Relaxed structures: Mg2Co3Ni3C2

In Mg2Co3Ni3C2, every Mg atom was replaced by Li, Cd or In. Each began in the structure of Mg2Co3Ni3C2, and the atoms and the lattice relaxed within its symmetry.

Li2Co3Ni3C2 (P-4m2), held on the lattice of Mg2Co3Ni3C2, spin-polarized, relaxed in PBEsol (VASP):
{"group": "P-4m2", "cell": {"a": 3.742, "c": 7.514}, "sites": [["C", "2f", 0.5, 0.5, 0.2506], ["Co", "1c", 0.5, 0.5, 0.5], ["Co", "2g", 0, 0.5, 0.2589], ["Li", "1a", 0, 0, 0], ["Li", "1d", 0, 0, 0.5], ["Ni", "1b", 0.5, 0.5, 0], ["Ni", "2g", 0, 0.5, 0.7445]]}
